Computed properties of HgBe4SSe4 (R3m)

HgBe4SSe4 was built from HgZn4SSe4 (R3m; itself made from Zn5SSe4 by substitution) by replacing Zn by Be.

How was it computed?
The geometry is from HSE06 (VASP, 450 eV cutoff) under symmetry constraints. Values from r2SCAN (VASP) and the machine-learned potential PET-MAD-S 1.6 follow a separate relaxation.

Computing times, on virtual CPUs of a shared AMD EPYC server
Method | k-points | One run
HSE06 (VASP) | 3×3×3 | 5.2 min on 4 CPUs
r2SCAN (VASP) | 8×8×8 | 4.6 min on 4 CPUs
PET-MAD-S 1.6 | n/a | under 1 s on 1 CPU
One run is the wall time to compute the 10-atom cell from scratch, at fixed geometry with those k-points, plus any analysis of its bands, orbitals and charges, which differs between methods. Semilocal runs correct the energies, forces and stresses of HSE06 (VASP) for a coarse k-mesh, and a single run's time leaves them out.

Spin-orbit coupling is left out of the properties listed below, though the crystal holds Hg. The formation energy's elemental references include the S8 molecule. The HSE06 k-mesh is coarse, which can put its gap about 0.1 eV off.

What does the calculation predict?
Property | HSE06 | r2SCAN | PET-MAD-S 1.6
Band gap (eV) | 1.58 | 0.99 | n/a
Formation energy (eV/atom) | −0.752 | −0.751 | −0.763
Volume per atom (Å³) | 18.53 | 18.74 | 18.68
Bulk modulus (GPa) | n/a | n/a | 69
Harmonic-mean electron mass (m_e) | n/a | 0.307 | n/a

In HSE06 the gap is direct; the valence edge is mainly Se p; the conduction edge is mainly Se p, Hg s and Se s.

What is known of its stability?
At 0 K, PET-MAD-S 1.6 finds no imaginary vibration in a supercell of 40 atoms.

Where are the atoms?
The crystal is trigonal (R3m). Its primitive cell in POSCAR format:
HgBe4SSe4
1.0
1.853 3.2095 0
-1.853 3.2095 0
0 -2.1397 15.5821
S Be Se Hg
1 4 4 1
Direct
0.951 0.951 0.8531
0.9955 0.9955 0.9865
0.6041 0.6041 0.8123
0.2079 0.2079 0.6236
0.3922 0.3922 0.1767
0.5568 0.5568 0.6703
0.1608 0.1608 0.4825
0.7408 0.7408 0.2225
0.3449 0.3449 0.0346
0.796 0.796 0.388